Relaxed structures: HfTiGe2O8

In HfTiGe2O8, a fraction x of the Ge atoms was replaced by Si. Every composition used one cell of 12 atoms with 2 of these sites, and the atoms and the lattice relaxed.

HfTiGe2O8 (Imm2), relaxed in HSE06 (VASP):
{"group": "Imm2", "cell": {"a": 6.383, "b": 6.485, "c": 6.0}, "sites": [["Ge", "2a", 0, 0, 0.7553], ["Ge", "2b", 0, 0.5, 0.5018], ["Hf", "2b", 0, 0.5, 0.9993], ["O", "4c", 0.1979, 0.5, 0.7289], ["O", "4c", 0.1986, 0.5, 0.2684], ["O", "4d", 0, 0.1874, 0.9925], ["O", "4d", 0, 0.1908, 0.5082], ["Ti", "2a", 0, 0, 0.2475]]}

HfTiGe2O8 (Imm2), relaxed in PBEsol (GPAW):
{"group": "Imm2", "cell": {"a": 6.414, "b": 6.507, "c": 6.049}, "sites": [["Ge", "2a", 0, 0, 0.755], ["Ge", "2b", 0, 0.5, 0.5022], ["Hf", "2b", 0, 0.5, 0.999], ["O", "4c", 0.1986, 0.5, 0.7295], ["O", "4c", 0.199, 0.5, 0.2677], ["O", "4d", 0, 0.1871, 0.9936], ["O", "4d", 0, 0.1913, 0.5075], ["Ti", "2a", 0, 0, 0.2472]]}

HfTiGe2O8 (Imm2), relaxed in BEEF-vdW (VASP):
{"group": "Imm2", "cell": {"a": 6.484, "b": 6.58, "c": 6.093}, "sites": [["Ge", "2a", 0, 0, 0.7561], ["Ge", "2b", 0, 0.5, 0.5023], ["Hf", "2b", 0, 0.5, 0.9991], ["O", "4c", 0.1974, 0.5, 0.7308], ["O", "4c", 0.198, 0.5, 0.2665], ["O", "4d", 0, 0.188, 0.9934], ["O", "4d", 0, 0.1904, 0.5069], ["Ti", "2a", 0, 0, 0.2474]]}

HfTiGe2O8 (Imm2), relaxed in SCAN (VASP):
{"group": "Imm2", "cell": {"a": 6.4, "b": 6.486, "c": 6.027}, "sites": [["Ge", "2a", 0, 0, 0.7548], ["Ge", "2b", 0, 0.5, 0.5021], ["Hf", "2b", 0, 0.5, 0.9994], ["O", "4c", 0.1977, 0.5, 0.731], ["O", "4c", 0.1988, 0.5, 0.2667], ["O", "4d", 0, 0.1883, 0.993], ["O", "4d", 0, 0.192, 0.5076], ["Ti", "2a", 0, 0, 0.2473]]}

HfTiSiGeO8 (Imm2), unstable to distortion according to a learned potential, relaxed in HSE06 (VASP):
{"group": "Imm2", "cell": {"a": 6.268, "b": 6.448, "c": 5.909}, "sites": [["Ge", "2a", 0, 0, 0.7564], ["Hf", "2b", 0, 0.5, 0.9988], ["O", "4c", 0.1915, 0.5, 0.2805], ["O", "4c", 0.1919, 0.5, 0.7156], ["O", "4d", 0, 0.189, 0.9928], ["O", "4d", 0, 0.1941, 0.5083], ["Si", "2b", 0, 0.5, 0.5017], ["Ti", "2a", 0, 0, 0.2485]]}

HfTiSiGeO8 (Imm2), unstable to distortion according to a learned potential, relaxed in PBEsol (GPAW):
{"group": "Imm2", "cell": {"a": 6.295, "b": 6.476, "c": 5.958}, "sites": [["Ge", "2a", 0, 0, 0.756], ["Hf", "2b", 0, 0.5, 0.9983], ["O", "4c", 0.192, 0.5, 0.28], ["O", "4c", 0.1927, 0.5, 0.7156], ["O", "4d", 0, 0.1888, 0.9941], ["O", "4d", 0, 0.1951, 0.5076], ["Si", "2b", 0, 0.5, 0.502], ["Ti", "2a", 0, 0, 0.2491]]}

HfTiSiGeO8 (Imm2), unstable to distortion according to a learned potential, relaxed in r2SCAN (VASP):
{"group": "Imm2", "cell": {"a": 6.277, "b": 6.457, "c": 5.933}, "sites": [["Ge", "2a", 0, 0, 0.7566], ["Hf", "2b", 0, 0.5, 0.9989], ["O", "4c", 0.1916, 0.5, 0.2803], ["O", "4c", 0.1916, 0.5, 0.7155], ["O", "4d", 0, 0.1896, 0.9924], ["O", "4d", 0, 0.1952, 0.5086], ["Si", "2b", 0, 0.5, 0.5018], ["Ti", "2a", 0, 0, 0.2491]]}

HfTiSiGeO8 (Imm2), unstable to distortion according to a learned potential, relaxed in BEEF-vdW (VASP):
{"group": "Imm2", "cell": {"a": 6.358, "b": 6.544, "c": 5.987}, "sites": [["Ge", "2a", 0, 0, 0.7573], ["Hf", "2b", 0, 0.5, 0.9986], ["O", "4c", 0.19, 0.5, 0.2803], ["O", "4c", 0.1908, 0.5, 0.7156], ["O", "4d", 0, 0.1899, 0.9936], ["O", "4d", 0, 0.1938, 0.507], ["Si", "2b", 0, 0.5, 0.5022], ["Ti", "2a", 0, 0, 0.2491]]}

HfTiSiGeO8 (Imm2), unstable to distortion according to a learned potential, relaxed in SCAN (VASP):
{"group": "Imm2", "cell": {"a": 6.27, "b": 6.448, "c": 5.928}, "sites": [["Ge", "2a", 0, 0, 0.756], ["Hf", "2b", 0, 0.5, 0.9988], ["O", "4c", 0.1912, 0.5, 0.2799], ["O", "4c", 0.1914, 0.5, 0.716], ["O", "4d", 0, 0.1902, 0.9933], ["O", "4d", 0, 0.1958, 0.5077], ["Si", "2b", 0, 0.5, 0.5021], ["Ti", "2a", 0, 0, 0.2491]]}

HfTiSi2O8 (Imm2), unstable to distortion according to a learned potential, relaxed in HSE06 (VASP):
{"group": "Imm2", "cell": {"a": 6.189, "b": 6.353, "c": 5.829}, "sites": [["Hf", "2b", 0, 0.5, 0.0006], ["O", "4c", 0.1943, 0.5, 0.715], ["O", "4c", 0.1968, 0.5, 0.2804], ["O", "4d", 0, 0.1851, 0.9782], ["O", "4d", 0, 0.1881, 0.5203], ["Si", "2a", 0, 0, 0.7592], ["Si", "2b", 0, 0.5, 0.5019], ["Ti", "2a", 0, 0, 0.2504]]}

HfTiSi2O8 (Imm2), unstable to distortion according to a learned potential, relaxed in PBEsol (GPAW):
{"group": "Imm2", "cell": {"a": 6.219, "b": 6.381, "c": 5.878}, "sites": [["Hf", "2b", 0, 0.5, 0.0008], ["O", "4c", 0.1951, 0.5, 0.7149], ["O", "4c", 0.1977, 0.5, 0.2799], ["O", "4d", 0, 0.185, 0.9789], ["O", "4d", 0, 0.1889, 0.5198], ["Si", "2a", 0, 0, 0.7591], ["Si", "2b", 0, 0.5, 0.5019], ["Ti", "2a", 0, 0, 0.2512]]}

HfTiSi2O8 (Imm2), unstable to distortion according to a learned potential, relaxed in r2SCAN (VASP):
{"group": "Imm2", "cell": {"a": 6.2, "b": 6.359, "c": 5.853}, "sites": [["Hf", "2b", 0, 0.5, 0.001], ["O", "4c", 0.194, 0.5, 0.715], ["O", "4c", 0.197, 0.5, 0.2802], ["O", "4d", 0, 0.1856, 0.9773], ["O", "4d", 0, 0.1888, 0.521], ["Si", "2a", 0, 0, 0.7593], ["Si", "2b", 0, 0.5, 0.5021], ["Ti", "2a", 0, 0, 0.2508]]}

HfTiSi2O8 (Imm2), unstable to distortion according to a learned potential, relaxed in BEEF-vdW (VASP):
{"group": "Imm2", "cell": {"a": 6.269, "b": 6.434, "c": 5.902}, "sites": [["Hf", "2b", 0, 0.5, 0.0007], ["O", "4c", 0.1937, 0.5, 0.7147], ["O", "4c", 0.1958, 0.5, 0.2799], ["O", "4d", 0, 0.1856, 0.9771], ["O", "4d", 0, 0.1872, 0.5207], ["Si", "2a", 0, 0, 0.7606], ["Si", "2b", 0, 0.5, 0.5021], ["Ti", "2a", 0, 0, 0.2517]]}

HfTiSi2O8 (Imm2), unstable to distortion according to a learned potential, relaxed in SCAN (VASP):
{"group": "Imm2", "cell": {"a": 6.195, "b": 6.339, "c": 5.844}, "sites": [["Hf", "2b", 0, 0.5, 0.0017], ["O", "4c", 0.1938, 0.5, 0.7157], ["O", "4c", 0.197, 0.5, 0.28], ["O", "4d", 0, 0.1857, 0.9768], ["O", "4d", 0, 0.1892, 0.521], ["Si", "2a", 0, 0, 0.7584], ["Si", "2b", 0, 0.5, 0.5026], ["Ti", "2a", 0, 0, 0.2503]]}
